MoTiTe4 (P4/mmm)

This crystal was modelled from HfTiS4 (P-4m2; itself made from HfO2 by substitution) by replacing Hf by Mo, then replacing S by Te.

Method
We optimised the atoms and lattice with plane-wave r2SCAN in VASP, keeping the symmetry. We then ran optB88-vdW (VASP) on the result. For comparison we relaxed it with PBEsol (GPAW) and the machine-learned potential SevenNet-0.

Computing times, on virtual CPUs of a shared Intel Xeon server
Method | k-points | One run
r2SCAN (VASP) | 8×8×6 | not given
PBEsol (GPAW) | 8×8×6 | 3.6 min on 8 CPUs
optB88-vdW (VASP) | 8×8×6 | not given
rSCAN (VASP) | 8×8×6 | not given
HSE06 (VASP) | 5×5×3 | not given
SevenNet-0 | n/a | under 1 s on 1 CPU
One run is the wall time to compute the 6-atom cell from scratch, at fixed geometry with those k-points, plus any analysis of its bands, orbitals and charges, which differs between methods.

r2SCAN tends to overstate a metal's moments. The density of states is a broadened average over interpolated bands, and can be 20% or more from the value at the Fermi level itself. The spins were started parallel, and another order may lie lower.

Structure
data_MoTiTe4
_symmetry_space_group_name_H-M 'P4/mmm'
_symmetry_Int_Tables_number 123
_cell_length_a 4.85
_cell_length_b 4.85
_cell_length_c 6.819
_cell_angle_alpha 90
_cell_angle_beta 90
_cell_angle_gamma 90
loop_
_atom_site_label
_atom_site_fract_x
_atom_site_fract_y
_atom_site_fract_z
Te1 0 0.5 0.2469
Ti1 0.5 0.5 0.5
Mo1 0 0 0

Properties
Property | r2SCAN | PBEsol | SevenNet-0 | optB88-vdW
Formation energy (eV/atom) | −0.145 | −0.072 | −0.271 | n/a
Spin moment per atom (μB) | 0.51 | 0.39 | n/a | 0.46
Volume per atom (Å³) | 26.73 | 24.97 | 25.68 | n/a
Bulk modulus (GPa) | n/a | n/a | 89 | n/a
Density of states at E_F (states/eV per atom) | 0.41 | 1.14 | n/a | 1.02

It has no band gap in r2SCAN. Local-orbital LDA in the program CP2K has no result, as it didn't converge within the allowed steps.

Stability
At 0 K, SevenNet-0 finds a vibration that is very soft or unstable.